Crystal record: InGaAl3P2As3 (Cm)

InGaAl3P2As3 was derived from Ga2Al3P2As3 (Cm; itself made from AlAs by substitution) by replacing 50% of the Ga by In in an ordered pattern.

PBE: plane-wave DFT (VASP), gave the structure
HSE06@PBE: hybrid DFT (GPAW), at the PBE geometry
MACE-MPA-0: machine-learned potential, relaxed for itself

Computing times, on virtual CPUs of a shared server
Method | k-points | One run
PBE (VASP) | 6×6×6 | not given
LAK (VASP) | 6×6×6 | not given
HSE06@PBE (GPAW) | 4×4×4 | 8.3 min on 6 CPUs
MACE-MPA-0 | n/a | under 1 s on 1 CPU
One run is the wall time to compute the 10-atom cell from scratch, at fixed geometry with those k-points, plus any analysis of its bands, orbitals and charges, which differs between methods.

The formation energy's elemental references include orthorhombic P.

The crystal is monoclinic (Cm). Its primitive cell in POSCAR format:
InGaAl3P2As3
1.0
0 -4.0547 0
6.709 2.0273 -0.0002
1.8294 -2.0273 8.6451
Al P In Ga As
3 2 1 1 3
Direct
0.9969 0.9928 0.999
0.4031 0.6116 0.8054
0.2048 0.8059 0.3964
0.5397 0.9428 0.8634
0.3546 0.1451 0.436
0.7983 0.1965 0.5998
0.5966 0.3928 0.1996
0.1492 0.3453 0.047
0.9594 0.5721 0.6533
0.7474 0.7452 0.2504

In has 1 As at 2.66 and 3 P at 2.56 to 2.58 Å; Ga has 3 As at 2.49 to 2.50 and 1 P at 2.39 Å.

Property | Method and value
Band gap (eV) | PBE gives 1.33, HSE06@PBE gives 2.07
Formation energy (eV/atom) | PBE gives −0.436, MACE-MPA-0 gives −0.441
Volume per atom (Å³) | PBE gives 23.52, MACE-MPA-0 gives 23.39
Bulk modulus (GPa) | MACE-MPA-0 gives 78
Harmonic-mean electron mass (m_e) | PBE gives 0.096
Harmonic-mean hole mass (m_e) | PBE gives 0.20

In PBE the gap is direct; the valence edge is mainly As p and P p.

At 0 K, MACE-MPA-0 finds no imaginary vibration in a supercell of 80 atoms.